Computed properties of Sr2AlGaP4O16 (C2/m)

This crystal was derived from BaGaP2O8 (C2/m) by replacing Ba by Sr, then replacing 50% of the Ga by Al in an ordered pattern.

Method
r2SCAN: meta-GGA DFT (VASP), gave the structure
SevenNet-0: machine-learned potential, relaxed for itself

Computing times, on virtual CPUs of a shared Intel Xeon server
Method | k-points | One run
r2SCAN (VASP) | 6×4×6 | 4.5 min on 16 CPUs
MVS (VASP) | 6×4×6 | 4.2 min on 16 CPUs
SevenNet-0 | n/a | under 1 s on 1 CPU
One run is the wall time to compute the 24-atom cell from scratch, at fixed geometry with those k-points, plus any analysis of its bands, orbitals and charges, which differs between methods.

The formation energy's elemental references include orthorhombic P. The density of states is a broadened average over interpolated bands, and can be 20% or more from the value at the Fermi level itself. The k-mesh alone can make changes of about 3% in the density of states, so its trend here is hardly resolved.

Structure
The crystal is monoclinic, C2/m (No. 12), with a = 16.313 Å, b = 5.132 Å, c = 7.993 Å, β = 116.2°. Its sites are O 4i (0.5290, 0, 0.301), 4i (0.0277, 0, 0.793), 4i (0.2974, 0, 0.596), 4i (0.7990, 0, 0.111), 8j (0.0985, 0.257, 0.125), 8j (0.0930, 0.247, 0.615); P 4i (0.6065, 0, 0.244), 4i (0.1039, 0, 0.733); Al 2d (0, 1/2, 1/2); Ga 2a (0, 0, 0); Sr 4i (0.2515, 0, 0.245).

Properties
Property | r2SCAN | SevenNet-0
Formation energy (eV/atom) | −2.641 | −2.439
Volume per atom (Å³) | 12.51 | 13.14
Density of states within 0.4 eV of E_F (states/eV per atom) | 0.60 | n/a

It has no band gap in r2SCAN, and the states at the Fermi level are mainly O p.

Stability
At 0 K, SevenNet-0 finds it unstable, with imaginary vibration at the zone centre (down to 35i cm⁻¹).